Relaxed structures: Gd2CuO4

In Gd2CuO4, a fraction x of the Gd atoms was replaced by Y. Every composition used one cell of 14 atoms with 4 of these sites, and the atoms and the lattice relaxed.

Gd2CuO4 (I4/mmm), spin-polarized, relaxed in PBEsol:
{"group": "I4/mmm", "cell": {"a": 3.853, "c": 11.786}, "sites": [["Cu", "2a", 0, 0, 0], ["Gd", "4e", 0, 0, 0.3499], ["O", "4c", 0, 0.5, 0], ["O", "4d", 0, 0.5, 0.25]]}

Gd2CuO4 (I4/mmm), spin-polarized, relaxed in r2SCAN:
{"group": "I4/mmm", "cell": {"a": 3.878, "c": 11.875}, "sites": [["Cu", "2a", 0, 0, 0], ["Gd", "4e", 0, 0, 0.3499], ["O", "4c", 0, 0.5, 0], ["O", "4d", 0, 0.5, 0.25]]}

Gd3YCu2O8 (Amm2), spin-polarized, unstable to distortion according to a learned potential, relaxed in r2SCAN:
{"group": "Amm2", "cell": {"a": 5.476, "b": 5.476, "c": 11.805}, "sites": [["Cu", "2a", 0, 0, 0.0007], ["Cu", "2b", 0.5, 0, 0.5008], ["Gd", "2a", 0, 0, 0.3499], ["Gd", "2b", 0.5, 0, 0.1493], ["Gd", "2b", 0.5, 0, 0.8491], ["O", "8f", 0.2487, 0.2486, 0.5009], ["O", "8f", 0.2487, 0.2486, 0.7489], ["Y", "2a", 0, 0, 0.651]]}

GdYCuO4 (Cmcm), spin-polarized, unstable to distortion according to a learned potential, relaxed in r2SCAN:
{"group": "Cmcm", "cell": {"a": 5.461, "b": 11.758, "c": 5.46}, "sites": [["Cu", "4c", 0, 0.2498, 0.75], ["Gd", "4c", 0, 0.3996, 0.25], ["O", "8d", 0.25, 0.25, 0], ["O", "8e", 0.2472, 0, 0], ["Y", "4c", 0, 0.0979, 0.25]]}

GdY3Cu2O8 (Amm2), spin-polarized, unstable to distortion according to a learned potential, relaxed in r2SCAN:
{"group": "Amm2", "cell": {"a": 5.451, "b": 5.451, "c": 11.687}, "sites": [["Cu", "2a", 0, 0, 0.0007], ["Cu", "2b", 0.5, 0, 0.5008], ["Gd", "2a", 0, 0, 0.3497], ["O", "8f", 0.2513, 0.2486, 0.7489], ["O", "8f", 0.2513, 0.2486, 0.0009], ["Y", "2a", 0, 0, 0.6511], ["Y", "2b", 0.5, 0, 0.1503], ["Y", "2b", 0.5, 0, 0.848]]}

Y2CuO4 (I4/mmm), relaxed in PBEsol:
{"group": "I4/mmm", "cell": {"a": 3.822, "c": 11.564}, "sites": [["Cu", "2a", 0, 0, 0], ["O", "4c", 0, 0.5, 0], ["O", "4d", 0, 0.5, 0.25], ["Y", "4e", 0, 0, 0.3486]]}

Y2CuO4 (I4/mmm), relaxed in r2SCAN:
{"group": "I4/mmm", "cell": {"a": 3.843, "c": 11.638}, "sites": [["Cu", "2a", 0, 0, 0], ["O", "4c", 0, 0.5, 0], ["O", "4d", 0, 0.5, 0.25], ["Y", "4e", 0, 0, 0.3487]]}
